Relaxed structures: Ti

In pure Ti, every Ti atom was replaced by Ag, In or Hf. Each began in the structure of Ti, and the atoms and the lattice relaxed within its symmetry.

Ag (P6/mmm), unstable to distortion according to a learned potential, relaxed in PBEsol (GPAW):
{"group": "P6/mmm", "cell": {"a": 4.625, "c": 2.752}, "sites": [["Ag", "1a", 0, 0, 0], ["Ag", "2d", "1/3", "2/3", 0.5]]}

In (P6/mmm), unstable to distortion according to a learned potential, relaxed in PBEsol (GPAW):
{"group": "P6/mmm", "cell": {"a": 5.341, "c": 3.109}, "sites": [["In", "1a", 0, 0, 0], ["In", "2d", "1/3", "2/3", 0.5]]}
